Relaxed structures: Au2AgSn

In Au2AgSn, one Sn atom in 8 was replaced by Al, As or Pb. All runs used one cell of 32 atoms, in which the atoms and the lattice relaxed.

Au2AgSn (P-6m2), relaxed in LDA (VASP):
{"group": "P-6m2", "cell": {"a": 4.156, "c": 5.502}, "sites": [["Ag", "1d", "1/3", "2/3", 0.5], ["Au", "2i", "2/3", "1/3", 0.2541], ["Sn", "1a", 0, 0, 0]]}

Al substituting for Sn in Au2AgSn (P-6m2), 1 in 8, relaxed in LDA (VASP):
{"group": "P-6m2", "cell": {"a": 8.248, "c": 11.031}, "sites": [["Ag", "2i", "2/3", "1/3", 0.2363], ["Ag", "6n", 0.1679, 0.3359, 0.2524], ["Al", "1a", 0, 0, 0], ["Au", "2h", "1/3", "2/3", 0.1264], ["Au", "2h", "1/3", "2/3", 0.3738], ["Au", "6n", 0.3129, 0.1565, 0.1239], ["Au", "6n", 0.3385, 0.1693, 0.3708], ["Sn", "1b", 0, 0, 0.5], ["Sn", "3j", 0.5018, 0.0037, 0], ["Sn", "3k", 0.5007, 0.0013, 0.5]]}

As substituting for Sn in Au2AgSn (P-6m2), 1 in 8, relaxed in LDA (VASP):
{"group": "P-6m2", "cell": {"a": 8.255, "c": 11.035}, "sites": [["Ag", "2i", "2/3", "1/3", 0.2341], ["Ag", "6n", 0.1681, 0.3363, 0.2533], ["As", "1a", 0, 0, 0], ["Au", "2h", "1/3", "2/3", 0.1252], ["Au", "2h", "1/3", "2/3", 0.373], ["Au", "6n", 0.3149, 0.1574, 0.1255], ["Au", "6n", 0.3391, 0.1695, 0.3715], ["Sn", "1b", 0, 0, 0.5], ["Sn", "3j", 0.5038, 0.0076, 0], ["Sn", "3k", 0.5002, 0.0004, 0.5]]}

Pb substituting for Sn in Au2AgSn (P-6m2), 1 in 8, relaxed in LDA (VASP):
{"group": "P-6m2", "cell": {"a": 8.335, "c": 11.0}, "sites": [["Ag", "2i", "2/3", "1/3", 0.2623], ["Ag", "6n", 0.1657, 0.3313, 0.247], ["Au", "2h", "1/3", "2/3", 0.1279], ["Au", "2h", "1/3", "2/3", 0.3728], ["Au", "6n", 0.3283, 0.1642, 0.3733], ["Au", "6n", 0.3474, 0.1737, 0.1283], ["Pb", "1a", 0, 0, 0], ["Sn", "1b", 0, 0, 0.5], ["Sn", "3j", 0.0035, 0.5018, 0], ["Sn", "3k", 0.5003, 0.0005, 0.5]]}
